Relaxed structures: TaNbMo3

A uniaxial stress strained TaNbMo3 along [1-100]. Positive strain is tensile. The atoms and the rest of the lattice relaxed, so that the only stress is the imposed one.

TaNbMo3 (R3m), +1.2% uniaxial strain along [1-100], relaxed in PBE (VASP):
{"group": "Cm", "cell": {"a": 7.954, "b": 4.524, "c": 5.343, "beta": 119.56}, "sites": [["Mo", "2a", 0.1958, 0, 0.587], ["Mo", "2a", 0.3036, 0.5, 0.4115], ["Mo", "2a", 0.4998, 0.5, 0.9991], ["Nb", "2a", 0.1034, 0.5, 0.8101], ["Ta", "2a", 0.3974, 0, 0.1922]]}

TaNbMo3 (R3m), +1.2% uniaxial strain along [1-100], relaxed in r2SCAN (VASP):
{"group": "Cm", "cell": {"a": 7.926, "b": 4.508, "c": 5.334, "beta": 119.49}, "sites": [["Mo", "2a", 0.1954, 0, 0.586], ["Mo", "2a", 0.3039, 0.5, 0.4124], ["Mo", "2a", 0.4998, 0.5, 0.9992], ["Nb", "2a", 0.1037, 0.5, 0.811], ["Ta", "2a", 0.3972, 0, 0.1914]]}

TaNbMo3 (R3m), +2.4% uniaxial strain along [1-100], relaxed in PBE (VASP):
{"group": "Cm", "cell": {"a": 8.048, "b": 4.508, "c": 5.331, "beta": 119.79}, "sites": [["Mo", "2a", 0.196, 0, 0.587], ["Mo", "2a", 0.3034, 0.5, 0.4115], ["Mo", "2a", 0.4998, 0.5, 0.9991], ["Nb", "2a", 0.1034, 0.5, 0.8102], ["Ta", "2a", 0.3975, 0, 0.1922]]}

TaNbMo3 (R3m), +2.4% uniaxial strain along [1-100], relaxed in r2SCAN (VASP):
{"group": "Cm", "cell": {"a": 8.02, "b": 4.493, "c": 5.321, "beta": 119.71}, "sites": [["Mo", "2a", 0.1956, 0, 0.586], ["Mo", "2a", 0.3037, 0.5, 0.4123], ["Mo", "2a", 0.4999, 0.5, 0.9992], ["Nb", "2a", 0.1037, 0.5, 0.8112], ["Ta", "2a", 0.3972, 0, 0.1913]]}

TaNbMo3 (R3m), +3.6% uniaxial strain along [1-100], relaxed in PBE (VASP):
{"group": "Cm", "cell": {"a": 8.143, "b": 4.492, "c": 5.318, "beta": 119.99}, "sites": [["Mo", "2a", 0.1962, 0, 0.587], ["Mo", "2a", 0.3031, 0.5, 0.4114], ["Mo", "2a", 0.4999, 0.5, 0.9991], ["Nb", "2a", 0.1034, 0.5, 0.8103], ["Ta", "2a", 0.3975, 0, 0.1921]]}

TaNbMo3 (R3m), +3.6% uniaxial strain along [1-100], relaxed in r2SCAN (VASP):
{"group": "Cm", "cell": {"a": 8.114, "b": 4.476, "c": 5.306, "beta": 119.89}, "sites": [["Mo", "2a", 0.0001, 0, 0.0008], ["Mo", "2a", 0.1966, 0, 0.5878], ["Mo", "2a", 0.3041, 0.5, 0.4139], ["Nb", "2a", 0.3963, 0, 0.1888], ["Ta", "2a", 0.1028, 0.5, 0.8088]]}

TaNbMo3 (R3m), +3.6% uniaxial strain along [1-100], other dimensions held, relaxed in PBE (VASP):
{"group": "Cm", "cell": {"a": 8.143, "b": 4.538, "c": 5.403, "beta": 120.15}, "sites": [["Mo", "2a", 0.1959, 0, 0.5864], ["Mo", "2a", 0.3034, 0.5, 0.412], ["Mo", "2a", 0.4999, 0.5, 0.9992], ["Nb", "2a", 0.1035, 0.5, 0.8109], ["Ta", "2a", 0.3973, 0, 0.1915]]}

TaNbMo3 (R3m), +3.6% uniaxial strain along [1-100], other dimensions held, relaxed in r2SCAN (VASP):
{"group": "Cm", "cell": {"a": 8.114, "b": 4.522, "c": 5.395, "beta": 120.09}, "sites": [["Mo", "2a", 0.1955, 0, 0.5853], ["Mo", "2a", 0.3037, 0.5, 0.4128], ["Mo", "2a", 0.4999, 0.5, 0.9994], ["Nb", "2a", 0.1039, 0.5, 0.8119], ["Ta", "2a", 0.397, 0, 0.1906]]}
